Relaxed structures: PdSe2

Sheets with different numbers of (0001) layers were taken from layered PdSe2, stacked as in the bulk. Each sheet stands free in vacuum, and its atoms and in-plane lattice relaxed.

A sheet of PdSe2 (P-3m1), 1 layer, relaxed in r2SCAN+D3(BJ):
3
Lattice="3.6665 0 0 -1.8332 3.1753 0 0 0 15.6487" pbc="T T F"
Se 1.833 1.058 6.491
Pd 0 0 7.824
Se 0 2.117 9.158

A sheet of PdSe2 (P-3m1), 1 layer, relaxed in rVV10:
3
Lattice="3.741 0 0 -1.8705 3.2398 0 0 0 15.6487" pbc="T T F"
Se 1.871 1.08 6.466
Pd 0 0 7.824
Se 0 2.16 9.183

A sheet of PdSe2 (P-3m1), 2 layers, relaxed in r2SCAN+D3(BJ):
6
Lattice="3.7029 0 0 -1.8514 3.2068 0 0 0 20.6194" pbc="T T F"
Se 1.851 1.069 6.491
Pd 0 0 7.823
Se 0 2.138 9.121
Se 1.851 1.069 11.499
Pd 0 0 12.797
Se 0 2.138 14.128

A sheet of PdSe2 (P-3m1), 2 layers, relaxed in rVV10:
6
Lattice="3.7842 0 0 -1.8921 3.2772 0 0 0 20.6194" pbc="T T F"
Se 1.892 1.092 6.433
Pd 0 0 7.788
Se 0 2.185 9.113
Se 1.892 1.092 11.506
Pd 0 0 12.832
Se 0 2.185 14.187

A sheet of PdSe2 (P-3m1), 3 layers, relaxed in r2SCAN+D3(BJ):
9
Lattice="3.7156 0 0 -1.8578 3.2178 0 0 0 25.5901" pbc="T T F"
Se 1.858 1.073 6.486
Pd 0 0 7.809
Se 0 2.145 9.103
Se 1.858 1.073 11.489
Pd 0 0 12.795
Se 0 2.145 14.101
Se 1.858 1.073 16.487
Pd 0 0 17.781
Se 0 2.145 19.104

A sheet of PdSe2 (P-3m1), 3 layers, relaxed in rVV10:
9
Lattice="3.7993 0 0 -1.8997 3.2903 0 0 0 25.5901" pbc="T T F"
Se 1.9 1.097 6.408
Pd 0 0 7.754
Se 0 2.194 9.075
Se 1.9 1.097 11.458
Pd 0 0 12.795
Se 0 2.194 14.132
Se 1.9 1.097 16.515
Pd 0 0 17.836
Se 0 2.194 19.182

A sheet of PdSe2 (P-3m1), 4 layers, relaxed in r2SCAN+D3(BJ):
12
Lattice="3.7242 0 0 -1.8621 3.2252 0 0 0 30.5607" pbc="T T F"
Se 1.862 1.075 6.564
Pd 0 0 7.882
Se 0 2.15 9.171
Se 1.862 1.075 11.506
Pd 0 0 12.81
Se 0 2.15 14.119
Se 1.862 1.075 16.442
Pd 0 0 17.751
Se 0 2.15 19.055
Se 1.862 1.075 21.39
Pd 0 0 22.679
Se 0 2.15 23.997

A sheet of PdSe2 (P-3m1), 4 layers, relaxed in rVV10:
12
Lattice="3.8087 0 0 -1.9043 3.2984 0 0 0 30.5607" pbc="T T F"
Se 1.904 1.099 6.429
Pd 0 0 7.767
Se 0 2.199 9.084
Se 1.904 1.099 11.439
Pd 0 0 12.773
Se 0 2.199 14.113
Se 1.904 1.099 16.448
Pd 0 0 17.788
Se 0 2.199 19.122
Se 1.904 1.099 21.477
Pd 0 0 22.794
Se 0 2.199 24.132
